Relaxed structures: Hf4S2Se5Te

One point defect at a time was put into Hf4S2Se5Te: Se vacancy (site 2 of 5); Te vacancy. The perfect cell has 48 atoms. Its lattice was held, and the atoms relaxed.

A neutral Se vacancy (site 2 of 5) in Hf4S2Se5Te (Pm), 48-atom cell, spin-polarized, relaxed in r2SCAN+D3(BJ):
47
Lattice="-6.4793 7.5013 0.0047 -6.4793 -7.5013 0.0047 6.4704 0 12.5909" pbc="T T T"
Hf -6.301 -3.493 0.054
Hf -3.594 1.875 0.056
Hf -6.301 7.244 0.054
Se -5.509 -5.626 1.391
Se -8.6 -3.832 1.368
Se -8.662 -0.002 1.441
Se -2.12 0.081 1.364
Se -8.662 3.753 1.441
Se -5.361 -1.755 1.552
Se -5.575 1.875 1.576
Se -5.361 5.506 1.552
Te -4.31 -3.754 4.531
Te -4.3 0.005 4.549
Te 2.169 0.004 4.526
Te -4.3 3.746 4.549
S -7.534 -1.87 5.016
S -1.054 -1.881 5.011
S -7.53 1.875 5.018
S -1.061 1.875 5.014
Hf -3.184 -5.626 6.395
Hf -0.027 -3.75 6.382
Hf -3.182 -1.882 6.4
Hf -6.507 0 6.387
Hf -0.03 0.001 6.375
Hf -3.18 1.875 6.419
Hf -0.03 3.75 6.375
Hf -3.182 5.633 6.4
Se -5.365 -1.879 7.923
Se 1.114 -1.871 7.918
Se -5.373 1.875 7.94
Se 1.111 1.875 7.915
Se -2.165 -3.758 7.971
Se -8.645 0.007 7.976
Se -2.164 -0.009 7.968
Se -2.164 3.759 7.968
Se -1.167 1.875 10.849
Se -1.06 -1.932 10.898
Se -1.06 5.682 10.898
S 2.107 -3.701 11.117
S -4.372 -0.05 11.122
S 2.137 0.068 11.116
S 2.137 3.682 11.116
Hf -3.214 -1.945 12.444
Hf 3.266 -1.806 12.439
Hf -0.102 0.04 12.427
Hf -0.102 3.711 12.427
Hf -3.308 1.875 12.467

A neutral Se vacancy (site 2 of 5) in Hf4S2Se5Te (Pm), 48-atom cell, spin-polarized, relaxed in rVV10:
47
Lattice="-6.5464 7.5761 -0.0011 -6.5464 -7.5761 -0.0011 6.5487 0 12.5771" pbc="T T T"
Hf -6.365 -3.534 0.045
Hf -3.632 1.894 0.045
Hf -6.365 7.322 0.045
Se -5.566 -5.682 1.428
Se -8.693 -3.87 1.392
Se -2.146 0.082 1.393
Se -8.744 -0.002 1.464
Se -8.744 3.79 1.464
Se -5.42 -1.778 1.575
Se -5.631 1.894 1.6
Se -5.42 5.566 1.575
Te -4.349 -3.794 4.481
Te -4.337 0.004 4.504
Te 2.198 0.006 4.482
Te -4.337 3.784 4.504
S -7.605 -1.886 4.976
S -1.059 -1.902 4.977
S -7.6 1.894 4.98
S -1.068 1.894 4.98
Hf -3.212 -5.682 6.384
Hf -0.026 -3.788 6.368
Hf -3.21 -1.904 6.389
Hf -6.572 0 6.367
Hf -0.029 0.001 6.355
Hf -3.209 1.894 6.409
Hf -0.029 3.787 6.355
Hf -3.21 5.693 6.389
Se -5.416 -1.9 7.935
Se 1.13 -1.888 7.936
Se 1.127 1.894 7.932
Se -2.186 -3.797 7.993
Se -8.732 0.009 7.992
Se -2.185 -0.01 7.986
Se -5.425 1.894 7.959
Se -2.185 3.798 7.986
Se -1.058 -1.952 10.839
Se -1.169 1.894 10.794
Se -1.058 5.74 10.839
S 2.144 -3.742 11.082
S -4.402 -0.047 11.081
S 2.175 0.064 11.075
S 2.175 3.724 11.075
Hf -3.231 -1.967 12.415
Hf 3.315 -1.821 12.416
Hf -0.092 0.04 12.397
Hf -3.33 1.894 12.445
Hf -0.092 3.748 12.397

A neutral Te vacancy in Hf4S2Se5Te (Pm), 48-atom cell, spin-polarized, relaxed in r2SCAN+D3(BJ):
47
Lattice="-6.4793 7.5013 0.0047 -6.4793 -7.5013 0.0047 6.4704 0 12.5909" pbc="T T T"
Se -5.405 -5.636 1.49
Se -8.606 -3.756 1.478
Se -5.398 -1.886 1.491
Se -8.618 0 1.503
Se -2.13 0 1.468
Se -5.398 1.886 1.491
Se -8.606 3.756 1.478
Se -5.405 5.636 1.49
Te -4.411 0 4.444
Te -4.288 -3.871 4.492
Te -4.288 3.871 4.492
S -7.623 -1.917 5.01
S -1.076 -1.797 4.98
S -1.076 1.797 4.98
S -7.623 1.917 5.01
Hf 0.009 -3.676 6.318
Hf -3.294 -1.84 6.305
Hf -6.564 0 6.338
Hf -3.294 1.84 6.305
Hf 0.009 3.676 6.318
Hf -0.339 0 6.52
Hf -3.067 -5.393 6.558
Hf -3.067 5.393 6.558
Se 1.109 -1.804 7.842
Se 1.109 1.804 7.842
Se -5.407 -1.874 7.872
Se -8.733 0 7.907
Se -5.407 1.874 7.872
Se -2.117 -3.629 8.023
Se -2.318 0 8.04
Se -2.117 3.629 8.023
Se -1.08 -5.626 10.933
Se -1.08 5.626 10.933
Se -1.076 -1.868 10.955
Se -1.076 1.868 10.955
S 2.175 -3.757 11.135
S -4.3 0 11.142
S 2.165 0 11.14
S 2.175 3.757 11.135
Hf 0.025 -3.757 12.494
Hf -3.252 -1.875 12.517
Hf 3.226 -1.875 12.499
Hf -6.459 0 12.487
Hf 0.022 0 12.517
Hf -3.252 1.875 12.517
Hf 3.226 1.875 12.499
Hf 0.025 3.757 12.494

A neutral Te vacancy in Hf4S2Se5Te (Pm), 48-atom cell, spin-polarized, relaxed in rVV10:
47
Lattice="-6.5464 7.5761 -0.0011 -6.5464 -7.5761 -0.0011 6.5487 0 12.5771" pbc="T T T"
Se -5.465 -5.694 1.523
Se -8.692 -3.796 1.505
Se -5.458 -1.906 1.521
Se -8.706 0 1.536
Se -2.151 0 1.502
Se -5.458 1.906 1.521
Se -8.692 3.796 1.505
Se -5.465 5.694 1.523
Te -4.323 -3.911 4.439
Te -4.444 0 4.391
Te -4.323 3.911 4.439
S -1.079 -1.819 4.938
S -1.079 1.819 4.938
S -7.694 -1.931 4.963
S -7.694 1.931 4.963
Hf 0.016 -3.71 6.292
Hf -3.332 -1.865 6.281
Hf -6.625 0 6.315
Hf -3.332 1.865 6.281
Hf 0.016 3.71 6.292
Hf -3.088 -5.458 6.54
Hf -0.341 0 6.495
Hf -3.088 5.458 6.54
Se -5.457 -1.896 7.885
Se 1.122 -1.821 7.853
Se -8.813 0 7.93
Se 1.122 1.821 7.853
Se -5.457 1.896 7.885
Se -2.139 -3.672 8.036
Se -2.341 0 8.046
Se -2.139 3.672 8.036
Se -1.079 -5.683 10.881
Se -1.075 -1.887 10.906
Se -1.075 1.887 10.906
Se -1.079 5.683 10.881
S 2.213 -3.796 11.102
S -4.329 0 11.106
S 2.201 0 11.107
S 2.213 3.796 11.102
Hf 0.038 -3.798 12.474
Hf -3.276 -1.894 12.5
Hf 3.268 -1.893 12.482
Hf -6.514 0 12.461
Hf 0.032 0 12.499
Hf -3.276 1.894 12.5
Hf 3.268 1.893 12.482
Hf 0.038 3.798 12.474
